Tetragonal Tb4MnSb2 from first principles

The starting structure is that of Ti4FeBi2 (I4/m), with Ti replaced by Tb, Fe replaced by Mn, and Bi replaced by Sb.

Method
VASP relaxed the atoms and the lattice in PBE, with PBE PAW potentials (Mn_pv, Sb, Tb_3), a 520 eV cutoff, Gaussian smearing of 0.1 eV and 5×5×5 k-points along the computed cell's own vectors. The spins are collinear and spin–orbit coupling is left out, so no moment has an orbital part. An atom's moment is the part within a sphere round it, so the atoms' moments needn't add up to the cell's. In a test, such moments on V to Ni lay typically 0.2 to 0.4 μB from measured ordered moments. In a test, a search of spin orders like the one below ended with antiparallel spins for three in four known antiferromagnets, and with parallel ones for seven in eight ferromagnets.

Computing times, on virtual CPUs of a shared Intel Xeon server
Method | k-points | Work | Runs | Total CPU time
PBE (VASP) | 5×5×5 | 1 cell of 14 atoms, relaxed | 8 | 14 h
A total includes any relaxation, mostly from another method's geometry, and further runs for band edges, spin states, other properties or references, whose cells and meshes can differ.

The 4f electrons of Tb are frozen in the core, as in Tb³⁺, so no computed moment includes theirs. By Hund's rules the free ion has 9 μB, from spin and orbit together, and a crystal's field can lower that. The PBE formation energy is against the pure elements, each relaxed by the same method, and has no fitted corrections. In a test on known compounds, such values lay typically 0.05 eV per atom from measured enthalpies, and over 0.18 in one case of ten. It doesn't show whether the crystal is stable against other compounds.

Results
Net spin moment of the 14-atom cell, without the 4f electrons of Tb: PBE gives 1.36 μB
Formation energy: PBE gives −0.522 eV/atom
Volume: PBE gives 28.19 Å³ per atom

In PBE the state given has parallel spins, and no gap or one of under 0.1 eV. Its spins started with sizes of 4 μB on Mn. The crystal was first relaxed from a start with parallel spins, and two other patterns of signs were then tried at that geometry. The first state is the one given. The nearest other had antiparallel spins that cancel, and lay within 1 meV per atom of Mn of it, above or below. So small a difference leaves the true order open. The relaxation kept the symmetry of the atoms and their starting spins. Any distortions of under 0.02 Å were then averaged out.

Structure
The crystal is tetragonal (I4/m). Its 14-atom cell in fractional coordinates:
a, b, c = 8.767, 8.767, 8.767 Å; α, β, γ = 96.19°, 96.19°, 141.67°
Mn 0.181 0.181 0
Mn 0.819 0.819 0
Sb 0.8465 0.6469 0.4934
Sb 0.3531 0.8465 0.1996
Sb 0.1535 0.3531 0.5066
Sb 0.6469 0.1535 0.8004
Tb 0.6879 0.4239 0.1118
Tb 0.2255 0.0853 0.3108
Tb 0.5761 0.6879 0.264
Tb 0.9147 0.2255 0.1403
Tb 0.4239 0.3121 0.736
Tb 0.7745 0.9147 0.6892
Tb 0.3121 0.5761 0.8882
Tb 0.0853 0.7745 0.8597

Spin moments in μB, without the 4f electrons of Tb, in the same order of atoms:
PBE: 1.01 1.01 0.01 0.01 0.01 0.01 −0.06 −0.09 −0.06 −0.09 −0.06 −0.09 −0.06 −0.09